Relaxed structures: Hf2AlB6

Films of Hf2AlB6 with (10-10) faces were cut to different thicknesses. Each has the bulk's composition, and bare surfaces. Indices refer to the conventional cell of the ordered crystal (P6/mmm). On the hexagonal axes of the simpler crystal in which Al and Hf aren't told apart, (10-10) is of the type {11-20}. The in-plane lattice was held at the bulk's, and all atoms relaxed.

Hf2AlB6 (P6/mmm), relaxed in PBEsol:
{"group": "P6/mmm", "cell": {"a": 5.34, "c": 3.395}, "sites": [["Al", "1a", 0, 0, 0], ["B", "6k", 0, 0.3305, 0.5], ["Hf", "2c", "1/3", "2/3", 0]]}

The (10-10) surface of Hf2AlB6 (P6/mmm), 4.6 Å film, relaxed in r2SCAN:
9
Lattice="3.4235 0 0 0 5.3506 0 0 0 16.0827" pbc="T T F"
Hf 0 0 6.469
B 1.712 1.851 6.588
B 1.712 3.499 6.588
B 1.712 0.858 8.041
Al 0 2.675 8.041
B 1.712 4.492 8.041
B 1.712 1.851 9.495
B 1.712 3.499 9.495
Hf 0 0 9.614

The (10-10) surface of Hf2AlB6 (P6/mmm), 4.6 Å film, relaxed in PBEsol:
9
Lattice="3.3945 0 0 0 5.3405 0 0 0 16.0827" pbc="T T F"
Hf 0 0 6.479
B 1.697 1.847 6.593
B 1.697 3.494 6.593
B 1.697 0.855 8.041
Al 0 2.67 8.041
B 1.697 4.485 8.041
B 1.697 1.847 9.49
B 1.697 3.494 9.49
Hf 0 0 9.603

The (10-10) surface of Hf2AlB6 (P6/mmm), 9.2 Å film, relaxed in r2SCAN:
18
Lattice="3.4235 0 0 0 5.3506 0 0 0 20.7068" pbc="T T F"
Hf 0 0 6.426
B 1.712 1.835 6.556
B 1.712 3.516 6.556
Al 0 2.675 7.866
B 1.712 0.882 8.027
B 1.712 4.469 8.027
Hf 0 0 9.615
B 1.712 1.786 9.569
B 1.712 3.564 9.569
B 1.712 0.889 11.138
Hf 0 2.675 11.092
B 1.712 4.462 11.138
B 1.712 1.793 12.68
B 1.712 3.557 12.68
Al 0 0 12.841
B 1.712 0.84 14.151
B 1.712 4.51 14.151
Hf 0 2.675 14.281

The (10-10) surface of Hf2AlB6 (P6/mmm), 9.2 Å film, relaxed in PBEsol:
18
Lattice="3.3945 0 0 0 5.3405 0 0 0 20.7068" pbc="T T F"
Hf 0 0 6.45
B 1.697 1.833 6.568
B 1.697 3.507 6.568
Al 0 2.67 7.895
B 1.697 0.877 8.033
B 1.697 4.463 8.033
Hf 0 0 9.61
B 1.697 1.782 9.572
B 1.697 3.558 9.572
B 1.697 0.888 11.135
Hf 0 2.67 11.096
B 1.697 4.452 11.135
B 1.697 1.793 12.674
B 1.697 3.548 12.674
Al 0 0 12.812
B 1.697 0.837 14.138
B 1.697 4.504 14.138
Hf 0 2.67 14.257

The (10-10) surface of Hf2AlB6 (P6/mmm), 13.9 Å film, relaxed in r2SCAN:
27
Lattice="3.4235 0 0 0 5.3506 0 0 0 25.3308" pbc="T T F"
Hf 0 0 6.44
B 1.712 1.839 6.547
B 1.712 3.511 6.547
Al 0 2.675 7.827
B 1.712 0.88 8.021
B 1.712 4.471 8.021
Hf 0 0 9.576
B 1.712 1.784 9.572
B 1.712 3.567 9.572
B 1.712 0.878 11.14
Hf 0 2.675 11.095
B 1.712 4.472 11.14
Al 0 0 12.665
B 1.712 1.77 12.665
B 1.712 3.58 12.665
B 1.712 0.878 14.191
Hf 0 2.675 14.236
B 1.712 4.472 14.191
Hf 0 0 15.755
B 1.712 1.784 15.759
B 1.712 3.567 15.759
B 1.712 0.88 17.31
B 1.712 4.471 17.31
Al 0 2.675 17.504
B 1.712 1.839 18.784
B 1.712 3.511 18.784
Hf 0 0 18.891

The (10-10) surface of Hf2AlB6 (P6/mmm), 13.9 Å film, relaxed in PBEsol:
27
Lattice="3.3945 0 0 0 5.3405 0 0 0 25.3308" pbc="T T F"
Hf 0 0 6.464
B 1.697 1.837 6.565
B 1.697 3.504 6.565
Al 0 2.67 7.874
B 1.697 0.876 8.03
B 1.697 4.465 8.03
Hf 0 0 9.581
B 1.697 1.779 9.579
B 1.697 3.561 9.579
B 1.697 0.878 11.141
Hf 0 2.67 11.1
B 1.697 4.462 11.141
Al 0 0 12.665
B 1.697 1.768 12.665
B 1.697 3.572 12.665
B 1.697 0.878 14.19
Hf 0 2.67 14.231
B 1.697 4.462 14.19
Hf 0 0 15.75
B 1.697 1.779 15.752
B 1.697 3.561 15.752
B 1.697 0.876 17.301
B 1.697 4.465 17.301
Al 0 2.67 17.457
B 1.697 1.837 18.766
B 1.697 3.504 18.766
Hf 0 0 18.866

The (10-10) surface of Hf2AlB6 (P6/mmm), 18.5 Å film, relaxed in r2SCAN:
36
Lattice="3.4235 0 0 0 5.3506 0 0 0 29.9549" pbc="T T F"
Hf 0 0 6.439
B 1.712 1.84 6.541
B 1.712 3.51 6.541
Al 0 2.675 7.833
B 1.712 0.881 8.017
B 1.712 4.47 8.017
Hf 0 0 9.573
B 1.712 1.784 9.567
B 1.712 3.566 9.567
B 1.712 0.878 11.136
Hf 0 2.675 11.092
B 1.712 4.473 11.136
Al 0 0 12.664
B 1.712 1.767 12.66
B 1.712 3.584 12.66
B 1.712 0.884 14.191
Hf 0 2.675 14.201
B 1.712 4.467 14.191
Hf 0 0 15.753
B 1.712 1.791 15.764
B 1.712 3.559 15.764
B 1.712 0.908 17.295
Al 0 2.675 17.291
B 1.712 4.442 17.295
B 1.712 1.797 18.818
B 1.712 3.553 18.818
Hf 0 0 18.863
B 1.712 0.891 20.388
Hf 0 2.675 20.381
B 1.712 4.46 20.388
B 1.712 1.794 21.938
B 1.712 3.556 21.938
Al 0 0 22.122
B 1.712 0.835 23.414
B 1.712 4.516 23.414
Hf 0 2.675 23.515

The (10-10) surface of Hf2AlB6 (P6/mmm), 18.5 Å film, relaxed in PBEsol:
36
Lattice="3.3945 0 0 0 5.3405 0 0 0 29.9549" pbc="T T F"
Hf 0 0 6.468
B 1.697 1.838 6.563
B 1.697 3.502 6.563
Al 0 2.67 7.881
B 1.697 0.876 8.03
B 1.697 4.464 8.03
Hf 0 0 9.582
B 1.697 1.781 9.577
B 1.697 3.56 9.577
B 1.697 0.878 11.141
Hf 0 2.67 11.103
B 1.697 4.462 11.141
Al 0 0 12.672
B 1.697 1.766 12.664
B 1.697 3.575 12.664
B 1.697 0.883 14.194
Hf 0 2.67 14.203
B 1.697 4.457 14.194
Hf 0 0 15.752
B 1.697 1.787 15.761
B 1.697 3.554 15.761
B 1.697 0.905 17.291
Al 0 2.67 17.283
B 1.697 4.436 17.291
B 1.697 1.792 18.814
B 1.697 3.548 18.814
Hf 0 0 18.852
B 1.697 0.89 20.378
Hf 0 2.67 20.373
B 1.697 4.451 20.378
B 1.697 1.794 21.925
B 1.697 3.547 21.925
Al 0 0 22.074
B 1.697 0.832 23.392
B 1.697 4.508 23.392
Hf 0 2.67 23.487
